Relaxed structures: AlClBr2

In AlClBr2, a fraction x of the Br atoms was replaced by I. Every composition used one cell of 8 atoms with 4 of these sites, and the atoms and the lattice relaxed.

AlClBr2 (P1), relaxed in rVV10 (our DFT code):
8
Lattice="6.2065 0.0056 -0.1625 -3.0973 5.4588 0.397 -0.8025 -2.1864 6.0264" pbc="T T T"
Al 3.106 5.438 0.236
Br 2.054 -0.173 1.442
Cl 2.024 3.733 1.465
Br -0.91 1.751 1.578
Br 0.088 -0.268 4.655
Cl 3.388 1.716 4.829
Br 0.253 3.273 4.818
Al -0.802 1.473 6.237

AlClBr2 (P1), relaxed in vdW-DF3-opt1 (Quantum ESPRESSO):
8
Lattice="6.1313 0.0056 -0.1646 -3.0599 5.3865 0.3936 -0.7957 -2.1608 5.9979" pbc="T T T"
Al 3.068 5.37 0.23
Br 2.032 -0.166 1.423
Cl 2.002 3.678 1.451
Br -0.899 1.727 1.563
Br 0.086 -0.269 4.639
Cl 3.34 1.682 4.807
Br 0.243 3.23 4.801
Al -0.795 1.452 6.205

Al2Cl2IBr3 (P1), relaxed in rVV10 (our DFT code):
8
Lattice="6.2482 0.0097 -0.0764 -3.1087 5.6216 0.4117 -0.7201 -2.1984 6.1862" pbc="T T T"
Br 2.058 -0.189 1.44
Cl 2.04 3.838 1.494
I -1.017 1.788 1.748
Br 0.176 -0.22 4.853
Br 0.398 3.388 5.006
Cl 3.544 1.889 5.067
Al -0.69 1.594 6.414
Al 2.428 3.389 6.506

Al2Cl2IBr3 (P1), relaxed in vdW-DF3-opt1 (Quantum ESPRESSO):
8
Lattice="6.1754 0.0096 -0.0818 -3.0729 5.5446 0.4065 -0.7175 -2.1755 6.1664" pbc="T T T"
Br 2.038 -0.18 1.417
Cl 2.02 3.78 1.475
I -1 1.764 1.735
Br 0.166 -0.225 4.846
Cl 3.494 1.845 5.049
Br 0.384 3.339 4.995
Al -0.69 1.568 6.389
Al 2.393 3.338 6.475

Al2Cl2IBr3 (P1), relaxed in HSE06+D3(BJ) (our DFT code):
8
Lattice="6.1291 0.009 -0.0817 -3.0504 5.5039 0.4014 -0.7123 -2.1626 6.1283" pbc="T T T"
Br 2.02 -0.181 1.403
Cl 2.002 3.755 1.46
I -0.991 1.751 1.715
Br 0.163 -0.227 4.822
Cl 3.469 1.827 5.019
Br 0.382 3.31 4.968
Al -0.686 1.554 6.348
Al 2.375 3.31 6.431

AlClIBr (P1), relaxed in rVV10 (our DFT code):
8
Lattice="6.4828 0.0239 0.0509 -3.2176 5.5524 -0.036 -0.622 -2.6214 6.4566" pbc="T T T"
Al 3.253 5.529 0.024
Cl 2.081 3.884 1.265
Br -1.002 1.856 1.416
I 2.124 -0.028 1.737
I 0.542 2.886 4.729
Br 0.338 -0.768 5.03
Cl 3.83 1.289 5.222
Al -0.609 1.074 6.448

AlClIBr (P1), relaxed in vdW-DF3-opt1 (Quantum ESPRESSO):
8
Lattice="6.3996 0.0198 0.0509 -3.1795 5.4849 -0.0408 -0.6124 -2.5939 6.4447" pbc="T T T"
Al 0.012 3.651 -0.01
Al 3.21 5.466 0.017
Cl 2.049 3.832 1.249
Br -0.99 1.834 1.398
I 2.094 -0.026 1.718
I 0.531 2.843 4.731
Br 0.341 -0.768 5.032
Cl 3.78 1.257 5.221

AlClIBr (P1), relaxed in HSE06+D3(BJ) (our DFT code):
8
Lattice="6.3496 0.0206 0.0473 -3.1539 5.4394 -0.0401 -0.6112 -2.5742 6.3827" pbc="T T T"
Al 0.013 3.62 -0.011
Al 3.187 5.422 0.015
Cl 2.034 3.801 1.235
Br -0.979 1.818 1.383
I 2.08 -0.026 1.699
I 0.522 2.819 4.689
Br 0.329 -0.764 4.982
Cl 3.748 1.248 5.167

Al2Cl2I3Br (P1), relaxed in rVV10 (our DFT code):
8
Lattice="6.5211 -0.0131 -0.2889 -3.2802 5.7285 0.3283 -0.947 -2.4654 6.5698" pbc="T T T"
Al -0.047 3.809 0.143
Al 3.228 5.633 0.058
Cl 2.095 3.99 1.331
Br -0.88 1.865 1.539
I 2.21 -0.127 1.631
I 0.001 -0.495 4.957
I 0.07 3.262 5.039
Cl 3.401 1.539 5.292

Al2Cl2I3Br (P1), relaxed in vdW-DF3-opt1 (Quantum ESPRESSO):
8
Lattice="6.4386 -0.0126 -0.291 -3.2388 5.654 0.3236 -0.938 -2.4395 6.5565" pbc="T T T"
Al -0.043 3.764 0.139
Al 3.188 5.571 0.051
Cl 2.065 3.934 1.312
Br -0.867 1.837 1.518
I 2.181 -0.127 1.614
I 0.002 -0.496 4.96
I 0.062 3.216 5.037
Cl 3.354 1.507 5.288

Al2Cl2I3Br (P1), relaxed in HSE06+D3(BJ) (our DFT code):
8
Lattice="6.3812 -0.0087 -0.287 -3.2071 5.6008 0.306 -0.9305 -2.4339 6.4806" pbc="T T T"
Al 3.162 5.522 0.039
Al -0.04 3.73 0.13
Cl 2.05 3.897 1.29
Br -0.866 1.823 1.495
I 2.164 -0.114 1.596
I -0.001 -0.514 4.898
I 0.065 3.165 4.965
Cl 3.328 1.481 5.213

AlClI2 (P1), relaxed in r2SCAN+D3(BJ) (our DFT code):
8
Lattice="6.4869 0.008 -0.1203 -3.2339 5.8418 0.3563 -0.7819 -2.3998 6.6764" pbc="T T T"
Al 3.245 5.749 0.236
Cl 2.087 4.066 1.4
I 2.155 -0.181 1.634
I -0.991 1.877 1.691
I 0.182 -0.363 5.181
I 0.33 3.42 5.258
Cl 3.631 1.804 5.576
Al -0.779 1.527 6.874

AlClI2 (P1), relaxed in rVV10 (our DFT code):
8
Lattice="6.5508 0.0094 -0.1166 -3.2641 5.8857 0.3657 -0.7881 -2.4003 6.5767" pbc="T T T"
Al 3.276 5.783 0.252
Cl 2.121 4.08 1.436
I 2.188 -0.163 1.651
I -1.024 1.891 1.721
I 0.198 -0.344 5.062
I 0.337 3.481 5.152
Cl 3.661 1.83 5.459
Al -0.786 1.549 6.78

AlClI2 (P1), relaxed in vdW-DF3-opt1 (Quantum ESPRESSO):
8
Lattice="6.4695 0.0088 -0.1186 -3.2244 5.8085 0.3593 -0.7805 -2.3761 6.5606" pbc="T T T"
Al 3.236 5.718 0.243
Cl 2.09 4.023 1.415
I 2.159 -0.16 1.633
I -1.008 1.865 1.699
I 0.195 -0.351 5.062
I 0.326 3.428 5.146
Cl 3.614 1.791 5.451
Al -0.777 1.526 6.76

AlClI2 (P1), relaxed in HSE06+D3(BJ) (our DFT code):
8
Lattice="6.4098 0.0114 -0.1218 -3.1927 5.7466 0.3402 -0.7792 -2.3706 6.4713" pbc="T T T"
Al 3.209 5.657 0.222
Cl 2.074 3.98 1.39
I 2.143 -0.145 1.611
I -1.003 1.849 1.671
I 0.185 -0.372 4.984
I 0.319 3.373 5.059
Cl 3.577 1.749 5.354
Al -0.774 1.492 6.657
